Crystal record: AlInGaP3 (Pm)

AlInGaP3 was derived from In2GaP3 (P3m1; itself made from InP by substitution) by making a 1 + 1 superlattice of In and Al (11-20) planes ({110} on the underlying cubic axes).

How was it computed?
Structure relaxed by PBEsol in the program VASP. Also run on that structure: LDA (Quantum ESPRESSO). Relaxed separately: the machine-learned potential MACE-MPA-0.

Computing times, on virtual CPUs of a shared server
Method | k-points | One run
PBEsol (VASP) | 6×4×3 | not given
LDA (Quantum ESPRESSO) | 6×4×3 | 5.4 min on 6 CPUs
MACE-MPA-0 | n/a | under 1 s on 1 CPU
One run is the wall time to compute the 12-atom cell from scratch, at fixed geometry with those k-points, plus any analysis of its bands, orbitals and charges, which differs between methods.

The formation energy's elemental references include orthorhombic P.

Where are the atoms?
The crystal is monoclinic (Pm). Its primitive cell in extended XYZ format, in Å:
12
Lattice="0 0 -3.955 0.0034 -6.8409 0 -9.6996 0.0048 0" pbc="T T T"
P -2.358 -6.752 0
P -2.352 -3.51 -1.977
P -5.531 -4.438 0
P -5.775 -1.244 -1.977
P -8.924 -2.288 0
P -8.984 -5.691 -1.977
Ga -0.002 -0.003 0
Ga 0 -3.422 -1.977
Al -3.158 -4.539 0
Al -6.531 -2.298 0
In -3.25 -1.163 -1.977
In -6.463 -5.671 -1.977

What does the calculation predict?
Property | Method and value
Band gap (eV) | PBEsol gives 1.24, LDA gives 1.13
Formation energy (eV/atom) | PBEsol gives −0.375, MACE-MPA-0 gives −0.413
Volume per atom (Å³) | PBEsol gives 21.87, MACE-MPA-0 gives 22.71
Bulk modulus (GPa) | MACE-MPA-0 gives 83
Harmonic-mean electron mass (m_e) | PBEsol gives 0.142
Harmonic-mean hole mass (m_e) | PBEsol gives 0.24

In PBEsol the gap is direct in this ordered cell; the valence edge is mainly P p; the conduction edge is mainly Ga s and P s.

What is known of its stability?
At 0 K, MACE-MPA-0 finds no imaginary vibration in a supercell of 48 atoms.